Trigonal Ge4S4Se3Te from first principles

Ge4S4Se3Te was modelled from Sn4S4Se3Te (P3m1; itself made from SnS2 by substitution) by replacing Sn by Ge.

Method
PBE+D3(BJ): plane-wave DFT (GPAW), gave the structure
r2SCAN+rVV10: meta-GGA DFT (VASP), at the PBE+D3(BJ) geometry

Computing times, on virtual CPUs of a shared server
Method | k-points | One run
PBE+D3(BJ) (GPAW) | 10×10×2 | 1.7 min on 6 CPUs
r2SCAN+rVV10 (VASP) | 10×10×2 | not given
One run is the wall time to compute the 12-atom cell from scratch, at fixed geometry with those k-points, plus any analysis of its bands, orbitals and charges, which differs between methods.

The density of states is a broadened average over interpolated bands, and can be 20% or more from the value at the Fermi level itself. The formation energy's elemental references include the S8 molecule.

Structure
data_Ge4S4Se3Te
_symmetry_space_group_name_H-M 'P3m1'
_symmetry_Int_Tables_number 156
_cell_length_a 3.504
_cell_length_b 3.504
_cell_length_c 23.872
_cell_angle_alpha 90
_cell_angle_beta 90
_cell_angle_gamma 120
loop_
_atom_site_label
_atom_site_fract_x
_atom_site_fract_y
_atom_site_fract_z
S1 0.3333 0.6667 0.8651
S2 0.6667 0.3333 0.7467
S3 0.3333 0.6667 0.3861
S4 0.6667 0.3333 0.5013
Se1 0 0 0.6249
Se2 0.6667 0.3333 0.9871
Se3 0.6667 0.3333 0.2659
Ge1 0.3333 0.6667 0.6888
Ge2 0 0 0.9222
Ge3 0.3333 0.6667 0.2034
Ge4 0 0 0.4439
Te1 0 0 0.1146

Properties
Formation energy (eV/atom): PBE+D3(BJ) gives −0.225
Volume per atom (Å³): PBE+D3(BJ) gives 21.15
Density of states within 0.4 eV of E_F (states/eV per atom): PBE+D3(BJ) gives 0.30, r2SCAN+rVV10 gives 0.25

It has no band gap in PBE+D3(BJ).